Computed properties of ThSnTe3 (P21/m)

The starting structure is a calculated one from the Alexandria database (agm005723528).

VASP relaxed the cell in r2SCAN, with PBE PAW potentials (Sn_d, Te, Th), a 450 eV cutoff, Gaussian smearing of 0.02 eV. A copy was also relaxed with the hybrid HSE06 (VASP), PBEsol (VASP) and the machine-learned potential MACE-MPA-0.

Computing times, on virtual CPUs of a shared Intel Xeon server
Method | k-points | One run
r2SCAN (VASP) | 3×6×3 | 7.8 min on 2 CPUs
PBEsol (VASP) | 3×6×3 | 5.6 min on 1 CPU
SCAN (VASP) | 3×6×3 | 3.2 min on 6 CPUs
MS1 (VASP) | 3×6×3 | 4.3 min on 2 CPUs
DD-RSH-CAM (VASP) | 2×3×2 | 4.1 min on 8 CPUs
HSE06 (VASP) | 2×4×2 | 15 min on 16 CPUs
MACE-MPA-0 | n/a | under 1 s on 1 CPU
One run is the wall time to compute the 10-atom cell from scratch, at fixed geometry with those k-points, plus any analysis of its bands, orbitals and charges, which differs between methods. One run of DD-RSH-CAM (VASP) leaves out the run for its permittivity. Semilocal runs correct the energies, forces and stresses of HSE06 (VASP) for a coarse k-mesh, and a single run's time leaves them out.

Spin-orbit coupling is left out of the properties listed below, though the crystal holds Te and Th. The HSE06 k-mesh is coarse, which can put its gap about 0.05 eV off.

The crystal is monoclinic (P21/m). Its primitive cell in extended XYZ format, in Å:
10
Lattice="8.7966 0 -0.0021 0 4.3987 0 -3.4917 0 8.984" pbc="T T T"
Sn 3.893 3.299 2.802
Sn 1.412 1.1 6.18
Te -0.739 3.299 5.451
Te 6.043 1.1 3.531
Te -1.816 3.299 8.919
Te 7.121 1.1 0.063
Te 3.792 3.299 5.772
Te 1.513 1.1 3.21
Th -0.696 3.299 2.128
Th 6.001 1.1 6.854

Th has 8 Te at 3.17 to 3.32 Å; Sn has 6 Te at 2.97 to 3.62 Å.

Property | Method and value
Band gap (eV) | r2SCAN gives 0.86, HSE06 gives 1.05, PBEsol gives 0.52
Formation energy (eV/atom) | r2SCAN gives −0.956, HSE06 gives −0.971, PBEsol gives −0.820, MACE-MPA-0 gives −0.851
Volume per atom (Å³) | r2SCAN gives 34.76, HSE06 gives 34.03, PBEsol gives 32.56, MACE-MPA-0 gives 34.54
Bulk modulus (GPa) | r2SCAN gives 33, PBEsol gives 39, MACE-MPA-0 gives 36
Harmonic-mean electron mass (m_e) | r2SCAN gives 1.068, PBEsol gives 0.775
Harmonic-mean hole mass (m_e) | r2SCAN gives 0.64, PBEsol gives 0.20

In r2SCAN the gap is direct; the conduction edge is mainly Th d and Th f.

At 0 K, PBEsol finds no imaginary vibration at the zone centre.